SrHfCoSb2 (I-4m2)

This crystal was built from SrTiNiAs2 (I-4m2) by replacing Ti by Hf, then replacing Ni by Co, then replacing As by Sb.

Structure relaxed by PBEsol in our DFT code. Relaxed separately: the hybrid HSE06 (our DFT code), the machine-learned potential SevenNet-l3i5 and r2SCAN (our DFT code).

Computing times, on virtual CPUs of a shared AMD EPYC server
Method | k-points | One run
PBEsol (our DFT code) | 9×9×9 | 98 s on 1 CPU
v2-sregTM (VASP) | 9×9×9 | not given
r2SCAN (our DFT code) | 9×9×9 | 1.9 min on 1 CPU
HSE06 (our DFT code) | 7×7×7 | 86 s on 8 CPUs
SevenNet-l3i5 | n/a | under 1 s on 1 CPU
PBEsol+DMFT (w2dynamics) | 8×8×8 | not given
One run is the wall time to compute the 5-atom cell from scratch, at fixed geometry with those k-points, plus any analysis of its bands, orbitals and charges, which differs between methods. DMFT's k-points and times are for primitive cells, which can have fewer atoms, and one run covers its bands and all the iterations of its loop.

HSE06 tends to make a metal's bands too wide and its moments too large, so a GGA is often nearer to measurement. The density of states is a broadened average over interpolated bands, and can be 20% or more from the value at the Fermi level itself. The spins were started parallel, and another order may lie lower.

data_SrHfCoSb2
_symmetry_space_group_name_H-M 'I-4m2'
_symmetry_Int_Tables_number 119
_cell_length_a 4.116
_cell_length_b 4.116
_cell_length_c 14.348
_cell_angle_alpha 90
_cell_angle_beta 90
_cell_angle_gamma 90
loop_
_atom_site_label
_atom_site_fract_x
_atom_site_fract_y
_atom_site_fract_z
Hf1 0 0.5 0.25
Co1 0.5 0 0.25
Sb1 0 0 0.3759
Sr1 0 0 0

Formation energy (eV/atom): PBEsol gives −0.456, HSE06 gives −0.591, SevenNet-l3i5 gives −0.460, r2SCAN gives −0.541
Spin moment per atom (μB): PBEsol gives 0.19, HSE06 gives 0.30, r2SCAN gives 0.22
Volume per atom (Å³): PBEsol gives 24.31, HSE06 gives 26.02, SevenNet-l3i5 gives 24.92, r2SCAN gives 25.67
Bulk modulus (GPa): PBEsol gives 60
Density of states at E_F (states/eV per atom): PBEsol gives 0.51, HSE06 gives 0.32, r2SCAN gives 0.45
Shear modulus (GPa): PBEsol gives 17
Debye temperature from elasticity (K): PBEsol gives 172

It has no band gap in PBEsol, and the states at the Fermi level are mainly Co d. It has none in HSE06 either. Dynamical mean-field theory (PBEsol+DMFT in w2dynamics; U = 7.3 eV and J = 0.88 eV on Co d; a static U of 2 eV on Sb p) describes the paramagnet at 600 K. Such results depend on U and J, and some true Mott insulators stay metals. The paramagnet is a Fermi liquid. It has a mass enhancement of 1.9 and unscreened d moments of up to 0.7 μB.

At 0 K, PBEsol finds no imaginary vibration at the zone centre, though r2SCAN finds it unstable, with imaginary vibration at the zone centre (down to 62i cm⁻¹).